LaNiBi2 (P4/nmm)

This crystal was built from LaNiSb2 (P4/nmm) by replacing Sb by Bi.

Our DFT code relaxed the cell in r2SCAN, with our DFT code's soft PAW datasets, plane waves to 500 eV, Gaussian smearing of 0.1 eV. That geometry also served for the hybrid HSE06 (our DFT code). A copy was also relaxed with PBEsol (our DFT code) and the machine-learned potential MACE-MPA-0.

Computing times, on virtual CPUs of a shared AMD EPYC server
Method | k-points | One run
r2SCAN (our DFT code) | 9×9×4 | 71 s on 1 CPU
PBEsol (our DFT code) | 9×9×4 | 42 s on 1 CPU
MS2 (VASP) | 9×9×4 | not given
rMS-RPBEl (VASP) | 9×9×4 | not given
HSE06 (our DFT code) | 7×7×3 | 60 s on 6 CPUs
MACE-MPA-0 | n/a | under 1 s on 1 CPU
PBEsol+DMFT (w2dynamics) | 8×8×4 | not given
One run is the wall time to compute the 8-atom cell from scratch, at fixed geometry with those k-points, plus any analysis of its bands, orbitals and charges, which differs between methods. DMFT's k-points and times are for primitive cells, which can have fewer atoms, and one run covers its bands and all the iterations of its loop.

A machine-learned potential finds that this structure, once disturbed, distorts and gains at least 6 meV per atom. The properties listed below are for a state with no moment on Ni. HSE06 tends to make a metal's bands too wide and its moments too large, so a GGA is often nearer to measurement. The density of states is a broadened average over interpolated bands, and can be 20% or more from the value at the Fermi level itself.

The crystal is tetragonal (P4/nmm). Its primitive cell in POSCAR format:
LaNiBi2
1.0
4.5854 0 0
0 4.5854 0
0 0 10.0253
Ni Bi La
2 4 2
Direct
0 0 0
0.5 0.5 0
0 0 0.5
0.5 0.5 0.5
0.5 0 0.8688
0 0.5 0.1312
0.5 0 0.2322
0 0.5 0.7678

Property | Method and value
Formation energy (eV/atom) | r2SCAN gives −0.623, PBEsol gives −0.592, MACE-MPA-0 gives −0.565
Volume per atom (Å³) | r2SCAN gives 26.35, PBEsol gives 25.23, MACE-MPA-0 gives 26.60
Density of states at E_F (states/eV per atom) | r2SCAN gives 0.65, HSE06 gives 0.48, PBEsol gives 0.69
Highest phonon at Γ (cm⁻¹) | PBEsol gives 162, MACE-MPA-0 gives 138

It has no band gap in r2SCAN, and the states at the Fermi level are mainly Ni d and Bi p. It has none in HSE06 either. r2SCAN in the program GPAW has no result, as it didn't converge within the allowed steps. Dynamical mean-field theory (PBEsol+DMFT in w2dynamics; U = 8.5 eV and J = 0.93 eV on Ni d; no 4f states) describes the paramagnet at 600 K. Such results depend on U and J. The paramagnet is a Fermi liquid. It has a mass enhancement of 1.2 and no large unscreened d moment.

At 0 K, PBEsol finds it unstable, with imaginary vibration at the zone centre (down to 45i cm⁻¹).